Relaxed structures: W2MoS4Se2

One point defect at a time was put into W2MoS4Se2: S vacancy (site 1 of 4); Se-on-S antisite (site 1 of 4); Se vacancy (next to 1 Mo and 2 W). The perfect cell has 27 atoms. Its lattice was held, and the atoms relaxed.

A neutral S vacancy (site 1 of 4) in W2MoS4Se2 (Cm), 27-atom cell, relaxed in PBE+D3(BJ) (VASP):
26
Lattice="6.223 -4.7975 0.0316 -6.223 -4.7975 -0.0316 -1.1414 4.7975 -8.2163" pbc="T T T"
Se -5.534 -1.58 -7.559
Se 0.689 -3.218 -7.528
Se 0.688 0 -7.542
S -2.537 -3.233 -7.171
S 3.686 -1.564 -7.139
S -2.516 0 -7.102
Mo -0.806 -3.2 -5.465
Mo 5.417 -1.598 -5.433
Mo -0.761 0 -5.445
S -5.36 -3.176 -4.767
S 0.82 -4.798 -4.748
S 0.863 -1.622 -4.736
Se -2.402 -4.798 -4.327
Se -2.353 -1.558 -4.262
Se 3.87 -3.24 -4.231
W -0.439 -4.798 -2.722
W -0.364 -1.535 -2.693
W -0.364 1.535 -2.693
S 1.261 -6.399 -2.08
S -4.872 -4.798 -2.104
S 1.261 -3.196 -2.08
S -1.813 -6.464 -1.594
S -1.813 -3.132 -1.594
W 0.025 0 -0.097
W 0 -6.414 -0.029
W 0 -3.181 -0.029

A neutral Se-on-S antisite (site 1 of 4) in W2MoS4Se2 (Cm), 27-atom cell, relaxed in PBE+D3(BJ) (VASP):
27
Lattice="6.223 -4.7975 0.0316 -6.223 -4.7975 -0.0316 -1.1414 4.7975 -8.2163" pbc="T T T"
Se -5.513 -1.6 -7.565
Se 0.71 -3.197 -7.534
Se 0.699 0 -7.517
S -2.519 -3.193 -7.1
S 3.704 -1.605 -7.068
S -2.523 0 -7.11
Mo -0.763 -6.397 -5.47
Mo -0.763 -3.198 -5.47
Mo -0.776 0 -5.464
S 0.877 -4.798 -4.757
S 0.869 -1.596 -4.755
S 0.869 1.596 -4.755
Se -2.356 -4.798 -4.328
Se 3.855 -3.188 -4.309
Se -2.368 -1.609 -4.341
W -0.391 -4.798 -2.727
W 5.815 -3.182 -2.704
W -0.408 -1.615 -2.736
S 1.282 -6.402 -2.064
S 1.282 -3.193 -2.064
S 1.247 0 -2.061
S -1.809 -6.383 -1.596
S -1.809 -3.212 -1.596
Se 4.245 -4.798 -1.539
W 0.014 -6.397 -0.019
W -6.211 -4.798 -0.033
W 0.014 -3.198 -0.019

A neutral Se vacancy (next to 1 Mo and 2 W) in W2MoS4Se2 (Cm), 27-atom cell, relaxed in PBE+D3(BJ) (VASP):
26
Lattice="6.223 -4.7975 0.0316 -6.223 -4.7975 -0.0316 -1.1414 4.7975 -8.2163" pbc="T T T"
W -1.172 -4.724 -8.196
W -1.172 -1.673 -8.196
Se -5.525 -1.498 -7.562
Se 0.698 -0.101 -7.531
S -2.619 -3.198 -7.094
S 3.696 -1.598 -7.104
S -2.527 -0.001 -7.136
Mo -0.779 -6.371 -5.484
Mo -0.824 -3.198 -5.534
Mo -0.779 -0.025 -5.484
S 0.851 -4.761 -4.811
S 0.851 -1.636 -4.811
S 0.845 1.599 -4.756
Se -2.361 -4.78 -4.319
Se 3.867 -3.198 -4.304
Se -2.361 -1.617 -4.319
W -0.374 -4.793 -2.724
W 5.816 -3.198 -2.674
W -0.374 -1.604 -2.724
S 1.316 -3.198 -2.065
S 1.278 -6.439 -2.004
S -4.945 -4.755 -2.036
S -1.809 -6.377 -1.58
S -1.77 -3.198 -1.583
S 4.414 -4.817 -1.549
W 0.051 -3.198 -0.02
